Relaxed structures: Ag2In2Sn

Films of Ag2In2Sn with (101) faces were cut to different thicknesses. Each has the bulk's composition, and bare surfaces. Indices refer to the conventional cell of the ordered crystal (P4/mbm). The in-plane lattice was held at the bulk's, and all atoms relaxed.

Ag2In2Sn (P4/mbm), relaxed in r2SCAN:
{"group": "P4/mbm", "cell": {"a": 8.232, "c": 3.319}, "sites": [["Ag", "4g", 0.1225, 0.6225, 0], ["In", "4h", 0.1757, 0.3243, 0.5], ["Sn", "2a", 0, 0, 0]]}

The (101) surface of Ag2In2Sn (P4/mbm), 6.1 Å film, relaxed in r2SCAN:
20
Lattice="8.2325 0 0 0 8.8762 0 0 0 18.6368" pbc="T T F"
Ag 7.069 2.579 7.09
Sn 4.594 3.986 7.219
Ag 1.565 3.479 7.266
In 2.323 6.2 7.273
In 5.438 0.369 7.368
In 0.933 0.718 7.357
In 7.648 5.12 8.146
Ag 5.132 6.489 8.455
Ag 3.087 8.412 8.717
Sn 3.374 2.283 9.292
Sn 7.491 7.91 9.345
Ag 7.203 1.781 9.919
Ag 1.015 3.704 10.181
In 3.532 5.073 10.491
In 5.049 0.599 11.28
In 1.322 0.948 11.268
In 6.439 3.994 11.364
Sn 0.478 6.208 11.418
Ag 5.681 6.714 11.371
Ag 2.953 7.614 11.547

The (101) surface of Ag2In2Sn (P4/mbm), 6.1 Å film, relaxed in PBEsol:
20
Lattice="8.131 0 0 0 8.7714 0 0 0 18.6368" pbc="T T F"
Ag 7.009 2.479 6.964
Sn 4.546 3.925 7.182
Ag 1.567 3.444 7.287
In 5.332 0.369 7.439
In 1.007 0.697 7.365
In 2.205 6.164 7.372
In 7.481 4.934 8.198
Ag 5.077 6.403 8.442
Ag 3.06 8.29 8.884
Sn 3.37 2.281 9.318
Sn 7.436 7.792 9.319
Ag 7.126 1.783 9.753
Ag 1.011 3.67 10.195
In 3.415 5.139 10.438
In 1.266 0.932 11.198
In 5.073 0.604 11.271
In 6.271 3.909 11.264
Ag 5.632 6.629 11.349
Sn 0.48 6.147 11.454
Ag 2.944 7.593 11.673

The (101) surface of Ag2In2Sn (P4/mbm), 7.6 Å film, relaxed in r2SCAN:
25
Lattice="8.2325 0 0 0 8.8762 0 0 0 20.1616" pbc="T T F"
In 2.597 6.606 6.568
In 5.946 0.342 7.299
Ag 6.996 2.922 7.302
Sn 4.25 3.897 7.356
In 1.485 1.936 7.453
Ag 0.877 4.711 7.776
Ag 5.092 6.595 8.24
Ag 3.253 8.827 8.313
Sn 8.16 7.382 8.512
In 6.788 4.711 9.624
In 2.86 5.569 9.735
Ag 7.103 1.759 9.864
Sn 4.116 2.565 10.081
Ag 1.13 3.372 10.297
In 5.373 8.438 10.427
In 1.445 0.42 10.538
Sn 0.072 6.626 11.65
Ag 4.98 5.18 11.849
Ag 3.141 7.412 11.921
Ag 7.356 0.42 12.385
In 6.748 3.195 12.709
Sn 3.982 1.234 12.805
Ag 1.237 2.209 12.86
In 2.286 4.788 12.862
In 5.635 7.401 13.594

The (101) surface of Ag2In2Sn (P4/mbm), 7.6 Å film, relaxed in PBEsol:
25
Lattice="8.131 0 0 0 8.7714 0 0 0 20.1616" pbc="T T F"
In 2.539 6.552 6.538
In 5.717 0.352 7.336
Ag 6.866 2.848 7.267
Sn 4.099 3.797 7.361
In 1.375 1.749 7.584
Ag 0.942 4.552 7.721
Ag 5.033 6.459 8.16
Sn 8.108 7.342 8.493
Ag 3.137 8.577 8.53
In 6.741 4.618 9.472
In 2.737 5.646 9.719
Ag 7.019 1.688 9.831
Sn 4.066 2.535 10.081
Ag 1.112 3.383 10.331
In 5.394 8.196 10.442
In 1.39 0.452 10.689
Ag 4.994 5.265 11.632
Sn 0.023 6.5 11.669
Ag 3.098 7.382 12.001
Ag 7.189 0.518 12.441
In 6.756 3.321 12.577
Sn 4.032 1.273 12.8
In 2.414 4.718 12.826
Ag 1.265 2.223 12.895
In 5.592 7.29 13.623

The (101) surface of Ag2In2Sn (P4/mbm), 9.1 Å film, relaxed in r2SCAN:
30
Lattice="8.2325 0 0 0 8.8762 0 0 0 21.6864" pbc="T T F"
In 2.282 6.52 6.638
Ag 7.049 2.381 7.157
In 5.595 0.072 7.273
In 1.267 0.95 7.507
Sn 4.213 3.666 7.5
Ag 1.294 3.779 7.778
Ag 5.039 6.333 8.272
Sn 7.979 7.331 8.673
Ag 3.245 8.382 8.907
In 6.978 4.461 9.028
In 2.509 5.645 9.659
Ag 7.326 1.434 9.852
Sn 4.404 1.968 9.922
Ag 0.947 3.537 10.653
In 5.733 8.141 10.746
In 1.617 0.804 10.94
Ag 5.063 5.407 11.034
Sn 0.288 6.977 11.765
Ag 3.21 7.51 11.835
In 6.625 3.3 12.027
In 2.862 4.483 12.658
Ag 7.361 0.563 12.78
Sn 3.863 1.614 13.013
Ag 0.923 2.612 13.414
Ag 5.411 5.166 13.909
Sn 0.096 5.278 14.187
In 5.383 7.995 14.18
In 1.478 8.873 14.414
Ag 2.933 6.563 14.529
In 6.398 2.424 15.049

The (101) surface of Ag2In2Sn (P4/mbm), 9.1 Å film, relaxed in PBEsol:
30
Lattice="8.131 0 0 0 8.7714 0 0 0 21.6864" pbc="T T F"
In 2.464 6.534 6.627
Ag 6.942 2.605 7.213
In 5.468 0.307 7.432
Sn 4.189 3.819 7.422
In 1.402 1.378 7.584
Ag 1.203 4.13 7.691
Ag 5.008 6.422 8.362
Sn 8.087 7.517 8.546
Ag 3.099 8.391 8.921
In 6.948 4.616 9.149
In 2.524 5.627 9.702
Ag 7.129 1.481 9.789
Sn 4.073 2.246 9.972
Ag 1.043 3.362 10.509
In 5.468 8.225 10.709
In 1.403 0.614 10.977
Ag 5.109 5.477 11.178
Sn 0.007 6.593 11.714
Ag 3.063 7.358 11.898
In 6.59 3.212 11.984
In 2.883 4.223 12.537
Ag 7.165 0.448 12.766
Sn 4.022 1.322 13.141
Ag 0.943 2.417 13.325
Ag 5.269 4.709 13.995
In 5.467 7.461 14.102
Sn 0.123 5.02 14.265
In 1.402 8.532 14.255
Ag 2.877 6.234 14.473
In 6.529 2.305 15.06
